Relaxed structures: Ga3NP2

Biaxial strain was applied to Ga3NP2 in the (001) plane. Positive strain is tensile. Indices refer to the conventional cell of the ordered crystal (Imm2). The atoms and the rest of the lattice relaxed, so that the only stress is the imposed one.

Ga3NP2 (Imm2), relaxed in MS-PBEl (VASP):
{"group": "Imm2", "cell": {"a": 3.658, "b": 10.979, "c": 5.123}, "sites": [["Ga", "2a", 0, 0, 0.0466], ["Ga", "4d", 0, 0.3551, 0.9747], ["N", "2b", 0, 0.5, 0.7501], ["P", "4d", 0, 0.1646, 0.752]]}

Ga3NP2 (Imm2), -0.8% biaxial strain in the (001) plane, relaxed in PBEsol (Quantum ESPRESSO):
{"group": "Imm2", "cell": {"a": 3.596, "b": 10.845, "c": 5.125}, "sites": [["Ga", "2a", 0, 0, 0.0501], ["Ga", "4d", 0, 0.3537, 0.9724], ["N", "2b", 0, 0.5, 0.7492], ["P", "4d", 0, 0.1638, 0.753]]}

Ga3NP2 (Imm2), -0.8% biaxial strain in the (001) plane, relaxed in r2SCAN (VASP):
{"group": "Imm2", "cell": {"a": 3.605, "b": 10.863, "c": 5.137}, "sites": [["Ga", "2a", 0, 0, 0.049], ["Ga", "4d", 0, 0.3533, 0.9729], ["N", "2b", 0, 0.5, 0.75], ["P", "4d", 0, 0.1638, 0.7526]]}

Ga3NP2 (Imm2), -0.8% biaxial strain in the (001) plane, relaxed in MS-PBEl (VASP):
{"group": "Imm2", "cell": {"a": 3.629, "b": 10.891, "c": 5.163}, "sites": [["Ga", "2a", 0, 0, 0.048], ["Ga", "4d", 0, 0.3546, 0.9745], ["N", "2b", 0, 0.5, 0.7499], ["P", "4d", 0, 0.1643, 0.7516]]}

Ga3NP2 (Imm2), +0.8% biaxial strain in the (001) plane, relaxed in PBEsol (Quantum ESPRESSO):
{"group": "Imm2", "cell": {"a": 3.654, "b": 11.02, "c": 5.042}, "sites": [["Ga", "2a", 0, 0, 0.9502], ["Ga", "4d", 0, 0.3541, 0.0277], ["N", "2b", 0, 0.5, 0.2507], ["P", "4d", 0, 0.1643, 0.2469]]}

Ga3NP2 (Imm2), +0.8% biaxial strain in the (001) plane, relaxed in r2SCAN (VASP):
{"group": "Imm2", "cell": {"a": 3.663, "b": 11.038, "c": 5.058}, "sites": [["Ga", "2a", 0, 0, 0.9511], ["Ga", "4d", 0, 0.3536, 0.0272], ["N", "2b", 0, 0.5, 0.2497], ["P", "4d", 0, 0.1641, 0.2474]]}

Ga3NP2 (Imm2), +0.8% biaxial strain in the (001) plane, relaxed in MS-PBEl (VASP):
{"group": "Imm2", "cell": {"a": 3.688, "b": 11.067, "c": 5.077}, "sites": [["Ga", "2a", 0, 0, 0.9494], ["Ga", "4d", 0, 0.3531, 0.0277], ["N", "2b", 0, 0.5, 0.248], ["P", "4d", 0, 0.1638, 0.2486]]}

Ga3NP2 (Imm2), +1.6% biaxial strain in the (001) plane, relaxed in PBEsol (Quantum ESPRESSO):
{"group": "Imm2", "cell": {"a": 3.683, "b": 11.107, "c": 5.0}, "sites": [["Ga", "2a", 0, 0, 0.0498], ["Ga", "4d", 0, 0.3544, 0.9723], ["N", "2b", 0, 0.5, 0.7493], ["P", "4d", 0, 0.1645, 0.7531]]}

Ga3NP2 (Imm2), +1.6% biaxial strain in the (001) plane, relaxed in r2SCAN (VASP):
{"group": "Imm2", "cell": {"a": 3.692, "b": 11.126, "c": 5.018}, "sites": [["Ga", "2a", 0, 0, 0.0487], ["Ga", "4d", 0, 0.3539, 0.9729], ["N", "2b", 0, 0.5, 0.7504], ["P", "4d", 0, 0.1643, 0.7526]]}

Ga3NP2 (Imm2), +1.6% biaxial strain in the (001) plane, relaxed in MS-PBEl (VASP):
{"group": "Imm2", "cell": {"a": 3.717, "b": 11.155, "c": 5.041}, "sites": [["Ga", "2a", 0, 0, 0.949], ["Ga", "4d", 0, 0.3534, 0.0281], ["N", "2b", 0, 0.5, 0.2477], ["P", "4d", 0, 0.1639, 0.2486]]}

Ga3NP2 (Imm2), +1.6% biaxial strain in the (001) plane, other dimensions held, relaxed in PBEsol (Quantum ESPRESSO):
{"group": "Imm2", "cell": {"a": 3.683, "b": 11.107, "c": 5.084}, "sites": [["Ga", "2a", 0, 0, 0.0491], ["Ga", "4d", 0, 0.3543, 0.9726], ["N", "2b", 0, 0.5, 0.7504], ["P", "4d", 0, 0.1643, 0.7526]]}

Ga3NP2 (Imm2), +1.6% biaxial strain in the (001) plane, other dimensions held, relaxed in r2SCAN (VASP):
{"group": "Imm2", "cell": {"a": 3.692, "b": 11.126, "c": 5.098}, "sites": [["Ga", "2a", 0, 0, 0.9517], ["Ga", "4d", 0, 0.3538, 0.0269], ["N", "2b", 0, 0.5, 0.2486], ["P", "4d", 0, 0.1641, 0.2479]]}

Ga3NP2 (Imm2), +1.6% biaxial strain in the (001) plane, other dimensions held, relaxed in MS-PBEl (VASP):
{"group": "Imm2", "cell": {"a": 3.717, "b": 11.155, "c": 5.123}, "sites": [["Ga", "2a", 0, 0, 0.0454], ["Ga", "4d", 0, 0.355, 0.9744], ["N", "2b", 0, 0.5, 0.7521], ["P", "4d", 0, 0.1648, 0.7518]]}
